Relaxed structures: RuRhPt6

One point defect at a time was put into RuRhPt6: Ru vacancy; Pt-on-Ru antisite; C interstitial. The perfect cell has 32 atoms. Its lattice was held, and the atoms relaxed.

A neutral Ru vacancy in RuRhPt6 (P4/mmm), 32-atom cell, relaxed in r2SCAN:
{"group": "I4/mmm", "cell": {"a": 7.799, "c": 15.63}, "sites": [["Pt", "8f", 0.25, 0.25, 0.25], ["Pt", "8h", 0.2494, 0.2494, 0.5], ["Pt", "16n", 0, 0.2463, 0.1213], ["Pt", "16n", 0, 0.2524, 0.3755], ["Rh", "4d", 0, 0.5, 0.25], ["Rh", "4e", 0, 0, 0.2486], ["Ru", "2b", 0, 0, 0.5], ["Ru", "4c", 0, 0.5, 0]]}

A neutral Ru vacancy in RuRhPt6 (P4/mmm), 32-atom cell, relaxed in PBEsol:
{"group": "I4/mmm", "cell": {"a": 7.757, "c": 15.541}, "sites": [["Pt", "8f", 0.25, 0.25, 0.25], ["Pt", "8h", 0.2497, 0.2497, 0.5], ["Pt", "16n", 0, 0.2466, 0.1216], ["Pt", "16n", 0, 0.2522, 0.3755], ["Rh", "4d", 0, 0.5, 0.25], ["Rh", "4e", 0, 0, 0.2487], ["Ru", "2b", 0, 0, 0.5], ["Ru", "4c", 0, 0.5, 0]]}

A neutral Pt-on-Ru antisite in RuRhPt6 (P4/mmm), 32-atom cell, relaxed in r2SCAN:
{"group": "I4/mmm", "cell": {"a": 7.799, "c": 15.63}, "sites": [["Pt", "2a", 0, 0, 0], ["Pt", "8f", 0.25, 0.25, 0.25], ["Pt", "8h", 0.2462, 0.2462, 0.5], ["Pt", "16n", 0, 0.25, 0.3756], ["Pt", "16n", 0, 0.2523, 0.1244], ["Rh", "4d", 0, 0.5, 0.25], ["Rh", "4e", 0, 0, 0.2495], ["Ru", "2b", 0, 0, 0.5], ["Ru", "4c", 0, 0.5, 0]]}

A neutral Pt-on-Ru antisite in RuRhPt6 (P4/mmm), 32-atom cell, relaxed in PBEsol:
{"group": "I4/mmm", "cell": {"a": 7.757, "c": 15.541}, "sites": [["Pt", "2a", 0, 0, 0], ["Pt", "8f", 0.25, 0.25, 0.25], ["Pt", "8h", 0.2466, 0.2466, 0.5], ["Pt", "16n", 0, 0.2499, 0.3755], ["Pt", "16n", 0, 0.2522, 0.1245], ["Rh", "4d", 0, 0.5, 0.25], ["Rh", "4e", 0, 0, 0.2495], ["Ru", "2b", 0, 0, 0.5], ["Ru", "4c", 0, 0.5, 0]]}

A neutral C interstitial in RuRhPt6 (P4/mmm), 32-atom cell, relaxed in r2SCAN:
{"group": "Immm", "cell": {"a": 7.799, "b": 7.799, "c": 15.63}, "sites": [["C", "2b", 0, 0.5, 0.5], ["Pt", "4g", 0, 0.2523, 0], ["Pt", "4h", 0, 0.2358, 0.5], ["Pt", "4i", 0, 0, 0.1263], ["Pt", "4i", 0, 0, 0.3716], ["Pt", "4j", 0, 0.5, 0.127], ["Pt", "4j", 0, 0.5, 0.368], ["Pt", "8l", 0, 0.2478, 0.2495], ["Pt", "16o", 0.2477, 0.2524, 0.1278], ["Rh", "4e", 0.2462, 0, 0], ["Rh", "4f", 0.2471, 0.5, 0], ["Ru", "8m", 0.2493, 0, 0.25]]}

A neutral C interstitial in RuRhPt6 (P4/mmm), 32-atom cell, relaxed in PBEsol:
{"group": "Immm", "cell": {"a": 7.757, "b": 7.757, "c": 15.541}, "sites": [["C", "2b", 0, 0.5, 0.5], ["Pt", "4g", 0, 0.2521, 0], ["Pt", "4h", 0, 0.2363, 0.5], ["Pt", "4i", 0, 0, 0.1264], ["Pt", "4i", 0, 0, 0.3718], ["Pt", "4j", 0, 0.5, 0.1268], ["Pt", "4j", 0, 0.5, 0.3682], ["Pt", "8l", 0, 0.2481, 0.2495], ["Pt", "16o", 0.2479, 0.2524, 0.1276], ["Rh", "4e", 0.2452, 0, 0], ["Rh", "4f", 0.247, 0.5, 0], ["Ru", "8m", 0.2492, 0, 0.25]]}
